Relaxed structures: Mg2Cd4ZnS7

Biaxial strain was applied to Mg2Cd4ZnS7 in the (0001) plane. Positive strain is tensile. Indices refer to the conventional cell of the ordered crystal (R-3m). The atoms and the rest of the lattice relaxed, so that the only stress is the imposed one.

Mg2Cd4ZnS7 (R-3m), unstable to distortion according to a learned potential, relaxed in PBE:
{"group": "R-3m", "cell": {"a": 3.79, "c": 65.284}, "sites": [["Cd", "6c", 0, 0, 0.2866], ["Cd", "6c", 0, 0, 0.4296], ["Mg", "6c", 0, 0, 0.1438], ["S", "3b", 0, 0, 0.5], ["S", "6c", 0, 0, 0.0715], ["S", "6c", 0, 0, 0.212], ["S", "6c", 0, 0, 0.3548], ["Zn", "3a", 0, 0, 0]]}

Mg2Cd4ZnS7 (R-3m), -2% biaxial strain in the (0001) plane, relaxed in PBE:
{"group": "R-3m", "cell": {"a": 3.715, "c": 66.258}, "sites": [["Cd", "6c", 0, 0, 0.2866], ["Cd", "6c", 0, 0, 0.4297], ["Mg", "6c", 0, 0, 0.1439], ["S", "3b", 0, 0, 0.5], ["S", "6c", 0, 0, 0.0716], ["S", "6c", 0, 0, 0.2119], ["S", "6c", 0, 0, 0.3547], ["Zn", "3a", 0, 0, 0]]}

Mg2Cd4ZnS7 (R-3m), -1% biaxial strain in the (0001) plane, relaxed in PBE:
{"group": "R-3m", "cell": {"a": 3.753, "c": 65.768}, "sites": [["Cd", "6c", 0, 0, 0.2866], ["Cd", "6c", 0, 0, 0.4297], ["Mg", "6c", 0, 0, 0.1439], ["S", "3b", 0, 0, 0.5], ["S", "6c", 0, 0, 0.0715], ["S", "6c", 0, 0, 0.2119], ["S", "6c", 0, 0, 0.3547], ["Zn", "3a", 0, 0, 0]]}

Mg2Cd4ZnS7 (R-3m), +1% biaxial strain in the (0001) plane, relaxed in PBE:
{"group": "R-3m", "cell": {"a": 3.828, "c": 64.806}, "sites": [["Cd", "6c", 0, 0, 0.2867], ["Cd", "6c", 0, 0, 0.4295], ["Mg", "6c", 0, 0, 0.1438], ["S", "3b", 0, 0, 0.5], ["S", "6c", 0, 0, 0.0715], ["S", "6c", 0, 0, 0.2121], ["S", "6c", 0, 0, 0.3548], ["Zn", "3a", 0, 0, 0]]}

Mg2Cd4ZnS7 (R-3m), +2% biaxial strain in the (0001) plane, relaxed in PBE:
{"group": "R-3m", "cell": {"a": 3.866, "c": 64.332}, "sites": [["Cd", "6c", 0, 0, 0.2867], ["Cd", "6c", 0, 0, 0.4295], ["Mg", "6c", 0, 0, 0.1437], ["S", "3b", 0, 0, 0.5], ["S", "6c", 0, 0, 0.0715], ["S", "6c", 0, 0, 0.2121], ["S", "6c", 0, 0, 0.3548], ["Zn", "3a", 0, 0, 0]]}

Mg2Cd4ZnS7 (R-3m), +2% biaxial strain in the (0001) plane, other dimensions held, relaxed in PBE:
{"group": "R-3m", "cell": {"a": 3.866, "c": 65.284}, "sites": [["Cd", "6c", 0, 0, 0.2866], ["Cd", "6c", 0, 0, 0.4295], ["Mg", "6c", 0, 0, 0.1437], ["S", "3b", 0, 0, 0.5], ["S", "6c", 0, 0, 0.0715], ["S", "6c", 0, 0, 0.2122], ["S", "6c", 0, 0, 0.3548], ["Zn", "3a", 0, 0, 0]]}
